Crystal record: CuPbOS (P4/nmm)

This crystal was modelled from CoGeOS (P4/nmm) by replacing Co by Cu, then replacing Ge by Pb.

We optimised the atoms and lattice with plane-wave r2SCAN+rVV10 in VASP, keeping the symmetry. We then ran the hybrid HSE06 (VASP) on the result. For comparison we relaxed it with rev-vdW-DF2 (VASP).

Computing times, on virtual CPUs of a shared Intel Xeon server
Method | k-points | One run
r2SCAN+rVV10 (VASP) | 11×11×3 | not given
rev-vdW-DF2 (VASP) | 11×11×3 | not given
r2SCAN (VASP) | 11×11×3 | not given
TM (VASP) | 11×11×3 | not given
HSE06 (VASP) | 12×12×4 | not given
PBEsol+DMFT (w2dynamics) | 10×10×4 | 11 min on 8 CPUs
One run is the wall time to compute the 8-atom cell from scratch, at fixed geometry with those k-points, plus any analysis of its bands, orbitals and charges, which differs between methods. HSE06 (VASP) takes its exact exchange from every second k-point along each axis. DMFT's k-points and times are for primitive cells, which can have fewer atoms, and one run covers its bands and all the iterations of its loop.

A machine-learned potential finds that this structure, once disturbed, distorts and gains at least 197 meV per atom. The formation energy's elemental references include the S8 molecule. HSE06 tends to make a metal's bands too wide and its moments too large, so a GGA is often nearer to measurement. The density of states is a broadened average over interpolated bands, and can be 20% or more from the value at the Fermi level itself. A review of the runs doubts the density of states, as the average over energy may be far from the value at the Fermi level itself, and can even change the other way.

The crystal is tetragonal, P4/nmm (No. 129, origin choice 1), with a = 3.615 Å, c = 12.492 Å. Its sites are O 2a (0, 0, 0); S 2c (0, 1/2, 0.3976); Cu 2c (1/2, 0, 0.4199); Pb 2c (0, 1/2, 0.1064).

Property | Method and value
Formation energy (eV/atom) | r2SCAN+rVV10 gives −0.522, rev-vdW-DF2 gives −0.492
Volume per atom (Å³) | r2SCAN+rVV10 gives 20.41, rev-vdW-DF2 gives 20.70
Density of states at E_F (states/eV per atom) | r2SCAN+rVV10 gives 0.46, HSE06 gives 0.25, rev-vdW-DF2 gives 0.53

It has no band gap in r2SCAN+rVV10, and the states at the Fermi level are mainly Cu d and S p. It has none in HSE06 either. Dynamical mean-field theory (PBEsol+DMFT in w2dynamics; U = 9.4 eV and J = 0.98 eV on Cu d; a static U of 8 eV on O p and 3 eV on S p) describes the paramagnet at 600 K. Such results depend on U and J, and some true Mott insulators stay metals. The paramagnet is a Fermi liquid. It has a mass enhancement of 1.0 and no large unscreened d moment.